Relaxed structures: In2GaAs3

Biaxial strain was applied to In2GaAs3 in the (0001) plane. Positive strain is tensile. The atoms and the rest of the lattice relaxed, so that the only stress is the imposed one.

In2GaAs3 (P63mc), -1% biaxial strain in the (0001) plane, relaxed in PBE (VASP):
{"group": "P6_3mc", "cell": {"a": 4.221, "c": 21.213}, "sites": [["As", "2b", "1/3", "2/3", 0.0322], ["As", "2b", "1/3", "2/3", 0.3776], ["As", "2b", "1/3", "2/3", 0.7054], ["Ga", "2b", "1/3", "2/3", 0.4955], ["In", "2b", "1/3", "2/3", 0.1588], ["In", "2b", "1/3", "2/3", 0.8311]]}

In2GaAs3 (P63mc), -0.5% biaxial strain in the (0001) plane, relaxed in PBE (VASP):
{"group": "P6_3mc", "cell": {"a": 4.242, "c": 21.164}, "sites": [["As", "2b", "1/3", "2/3", 0.0321], ["As", "2b", "1/3", "2/3", 0.3773], ["As", "2b", "1/3", "2/3", 0.7052], ["Ga", "2b", "1/3", "2/3", 0.4956], ["In", "2b", "1/3", "2/3", 0.159], ["In", "2b", "1/3", "2/3", 0.8313]]}

In2GaAs3 (P63mc), +0.5% biaxial strain in the (0001) plane, relaxed in PBE (VASP):
{"group": "P6_3mc", "cell": {"a": 4.285, "c": 21.069}, "sites": [["As", "2b", "1/3", "2/3", 0.0319], ["As", "2b", "1/3", "2/3", 0.3768], ["As", "2b", "1/3", "2/3", 0.7048], ["Ga", "2b", "1/3", "2/3", 0.4958], ["In", "2b", "1/3", "2/3", 0.1595], ["In", "2b", "1/3", "2/3", 0.8317]]}

In2GaAs3 (P63mc), +1% biaxial strain in the (0001) plane, relaxed in PBE (VASP):
{"group": "P6_3mc", "cell": {"a": 4.306, "c": 21.023}, "sites": [["As", "2b", "1/3", "2/3", 0.0318], ["As", "2b", "1/3", "2/3", 0.3766], ["As", "2b", "1/3", "2/3", 0.7046], ["Ga", "2b", "1/3", "2/3", 0.4958], ["In", "2b", "1/3", "2/3", 0.1598], ["In", "2b", "1/3", "2/3", 0.8319]]}

In2GaAs3 (P63mc), +1% biaxial strain in the (0001) plane, other dimensions held, relaxed in PBE (VASP):
{"group": "P6_3mc", "cell": {"a": 4.306, "c": 21.116}, "sites": [["As", "2b", "1/3", "2/3", 0.0319], ["As", "2b", "1/3", "2/3", 0.3767], ["As", "2b", "1/3", "2/3", 0.7047], ["Ga", "2b", "1/3", "2/3", 0.4957], ["In", "2b", "1/3", "2/3", 0.1597], ["In", "2b", "1/3", "2/3", 0.8318]]}
